Mg2PbSnTe4 (P2/m)

Mg2PbSnTe4 was modelled from Mg2PbSnS4 (P2/m; itself made from PbS by substitution) by replacing S by Te.

Method
Structure relaxed by PBEsol in our DFT code. Relaxed separately: the hybrid HSE06 (our DFT code), the machine-learned potential PET-MAD-S 1.6 and r2SCAN (our DFT code).

Computing times, on virtual CPUs of a shared AMD EPYC server
Method | k-points | One run
PBEsol (our DFT code) | 4×6×4 | 40 s on 1 CPU
r2SCAN (our DFT code) | 4×6×4 | 64 s on 1 CPU
TASK (VASP) | 4×6×4 | not given
M08-HX (VASP) | 2×4×2 | not given
HSE06 (our DFT code) | 3×4×3 | 43 s on 2 CPUs
PET-MAD-S 1.6 | n/a | under 1 s on 1 CPU
One run is the wall time to compute the 8-atom cell from scratch, at fixed geometry with those k-points, plus any analysis of its bands, orbitals and charges, which differs between methods. Semilocal runs correct the energies, forces and stresses of HSE06 (our DFT code) for a coarse k-mesh, and a single run's time leaves them out.

Spin-orbit coupling is left out of the properties listed below, though the crystal holds Pb and Te. The HSE06 k-mesh is coarse, which can put its gap about 0.1 eV off.

Structure
The crystal is monoclinic (P2/m). Its primitive cell in POSCAR format:
Mg2PbSnTe4
1.0
7.5411 0 0.0028
0 4.3499 0
-2.5111 0 7.1092
Mg Te Sn Pb
2 4 1 1
Direct
0 0 0
0 0.5 0.5
0.2272 0 0.7457
0.2246 0.5 0.238
0.7754 0.5 0.762
0.7728 0 0.2543
0.5 0.5 0
0.5 0 0.5

Mg has 6 Te at 2.97 to 3.00 Å; Sn has 6 Te at 3.16 Å.

Stability
At 0 K, PBEsol finds no imaginary vibration at the zone centre.

Properties
Band gap (eV): PBEsol gives 0.00, HSE06 gives 0.22, r2SCAN gives 0.15
Formation energy (eV/atom): PBEsol gives −0.558, HSE06 gives −0.646, PET-MAD-S 1.6 gives −0.679, r2SCAN gives −0.659
Volume per atom (Å³): PBEsol gives 29.15, HSE06 gives 29.85, PET-MAD-S 1.6 gives 30.08, r2SCAN gives 30.13
Bulk modulus (GPa): PBEsol gives 48, PET-MAD-S 1.6 gives 42
Shear modulus (GPa): PBEsol gives 25, PET-MAD-S 1.6 gives 23
Debye temperature from elasticity (K): PBEsol gives 213, PET-MAD-S 1.6 gives 208

It has no band gap in PBEsol. M08-HX typically makes a semiconductor's gap 2.1 eV too wide. The hybrid M08-HX in the program VASP disagrees on the band gap, giving 2.52 eV. TASK in the program VASP disagrees on the band gap, giving 0.70 eV.